Relaxed structures: SrAl2TiO6

In SrAl2TiO6 at 3 GPa, every Ti atom was replaced by Hf or Pb. Each began in the structure of SrAl2TiO6, and the atoms and the lattice relaxed at 3 GPa within its symmetry.

SrAl2PbO6 (Imm2), at 3 GPa, relaxed in PBE (VASP):
{"group": "Imm2", "cell": {"a": 5.423, "b": 7.587, "c": 5.28}, "sites": [["Al", "4d", 0, 0.2406, 0.5014], ["O", "2a", 0, 0, 0.5574], ["O", "2b", 0, 0.5, 0.3848], ["O", "8e", 0.2322, 0.2952, 0.7699], ["Pb", "2b", 0, 0.5, 0.9712], ["Sr", "2a", 0, 0, 0.0041]]}
